Relaxed structures: CuBiSeTe

In CuBiSeTe, every Cu atom was replaced by Ag or Au. Each began in the structure of CuBiSeTe, and the atoms and the lattice relaxed within its symmetry.

AgBiSeTe (R3m), unstable to distortion according to a learned potential, relaxed in PBEsol (GPAW):
{"group": "R3m", "cell": {"a": 4.808, "c": 19.075}, "sites": [["Ag", "3a", 0, 0, 0.0103], ["Bi", "3a", 0, 0, 0.5107], ["Se", "3a", 0, 0, 0.8671], ["Te", "3a", 0, 0, 0.3619]]}
